Relaxed structures: C4N5S3

Hydrostatic pressure was applied to C4N5S3. The atoms and the lattice relaxed at each pressure.

C4N5S3 (P-1), at 4.5 GPa, relaxed in r2SCAN+D3(BJ):
{"group": "P-1", "cell": {"a": 3.906, "b": 8.042, "c": 9.441, "alpha": 70.46, "beta": 86.62, "gamma": 83.51}, "sites": [["C", "2i", 0.1917, 0.7819, 0.664], ["C", "2i", 0.3091, 0.6536, 0.8033], ["C", "2i", 0.4158, 0.1415, 0.1505], ["C", "2i", 0.4554, 0.9885, 0.7118], ["N", "2i", 0.0403, 0.5056, 0.3202], ["N", "2i", 0.2172, 0.0761, 0.0762], ["N", "2i", 0.2582, 0.9495, 0.6182], ["N", "2i", 0.4465, 0.8505, 0.3117], ["N", "2i", 0.4936, 0.3105, 0.1035], ["S", "2i", 0.0399, 0.3059, 0.4379], ["S", "2i", 0.1646, 0.4503, 0.8343], ["S", "2i", 0.213, 0.8662, 0.1716]]}

C4N5S3 (P-1), at 4.5 GPa, relaxed in rVV10:
{"group": "P-1", "cell": {"a": 3.924, "b": 8.08, "c": 9.516, "alpha": 70.32, "beta": 86.93, "gamma": 83.12}, "sites": [["C", "2i", 0.1967, 0.7819, 0.6631], ["C", "2i", 0.3139, 0.6534, 0.8028], ["C", "2i", 0.4125, 0.1412, 0.1503], ["C", "2i", 0.4582, 0.9892, 0.7114], ["N", "2i", 0.0354, 0.5063, 0.3217], ["N", "2i", 0.2148, 0.0767, 0.075], ["N", "2i", 0.2614, 0.9501, 0.6172], ["N", "2i", 0.4455, 0.8491, 0.3131], ["N", "2i", 0.4897, 0.3109, 0.1032], ["S", "2i", 0.0334, 0.305, 0.4409], ["S", "2i", 0.1697, 0.4489, 0.8351], ["S", "2i", 0.2106, 0.8641, 0.1712]]}

C4N5S3 (P-1), at 4.5 GPa, relaxed in HSE06+D3(BJ):
{"group": "P-1", "cell": {"a": 3.877, "b": 8.015, "c": 9.449, "alpha": 70.27, "beta": 86.94, "gamma": 83.65}, "sites": [["C", "2i", 0.1924, 0.7821, 0.6639], ["C", "2i", 0.3113, 0.6531, 0.8031], ["C", "2i", 0.4144, 0.1413, 0.1502], ["C", "2i", 0.4557, 0.989, 0.7122], ["N", "2i", 0.0381, 0.5051, 0.3205], ["N", "2i", 0.2165, 0.0751, 0.0764], ["N", "2i", 0.2587, 0.9497, 0.6185], ["N", "2i", 0.4456, 0.8503, 0.3107], ["N", "2i", 0.4907, 0.3108, 0.1038], ["S", "2i", 0.04, 0.3058, 0.4375], ["S", "2i", 0.1671, 0.45, 0.8332], ["S", "2i", 0.2119, 0.8659, 0.1713]]}
